Relaxed structures: SnGeS2

The amount of Bi in SnGeS2 was varied, by putting it in place of one Sn atom in cells of 32 and 16 atoms. In each cell the atoms and the lattice relaxed.

Bi substituting for Sn in SnGeS2 (Pmn21), 12.5% Bi, relaxed in rev-vdW-DF2 (VASP):
32
Lattice="8.4357 0 -0.0008 4.2179 7.6919 -0.0004 -0.0004 0 11.1447" pbc="T T T"
S 8.321 1.923 1.103
S 4.096 5.781 1.101
S 8.314 5.757 1.1
S 4.079 1.923 1.243
Sn 1.715 0.002 1.544
Sn 10.151 3.844 1.543
Sn 5.927 3.853 1.568
Sn 10.145 7.685 1.567
Ge 2.641 1.923 4.206
Ge 6.824 1.923 4.25
Ge 6.841 5.759 4.26
Ge 11.058 5.779 4.259
S 8.439 0.012 4.497
S 8.439 3.834 4.497
S 4.225 3.852 4.466
S 8.443 7.686 4.465
S 6.286 1.923 6.648
S 2.163 1.923 6.656
S 6.326 5.766 6.656
S 10.544 5.772 6.656
Ge 0.538 0.016 6.889
Ge 4.698 3.847 6.865
Ge 8.974 3.83 6.888
Ge 8.916 7.691 6.864
Bi 3.888 1.923 9.636
Sn 8.021 1.923 9.605
Sn 3.827 5.779 9.604
Sn 8.045 5.759 9.604
S 2.024 0.004 9.999
S 6.151 0.024 10.029
S 6.151 3.822 10.029
S 10.459 3.842 9.998

Bi substituting for Sn in SnGeS2 (Pmn21), 25% Bi, relaxed in rev-vdW-DF2 (VASP):
16
Lattice="-4.3563 -3.7997 0.061 -4.3563 3.7997 0.061 0.1526 0 -11.0163" pbc="T T T"
S -4.432 -1.9 -9.815
S -4.351 1.9 -9.753
Sn -2.541 -0.026 -9.47
Sn -6.898 0.026 -9.409
Ge -5.822 -1.9 -6.78
Ge -5.813 1.9 -6.702
S -8.561 0.011 -6.477
S -4.205 -0.011 -6.538
S -6.381 -1.9 -4.389
S -6.341 1.9 -4.289
Ge -7.976 -0.009 -4.08
Ge -3.62 0.009 -4.141
Sn -4.859 -1.9 -1.432
Bi -4.751 1.9 -1.409
S -6.855 -0.043 -1.083
S -2.499 0.043 -1.144
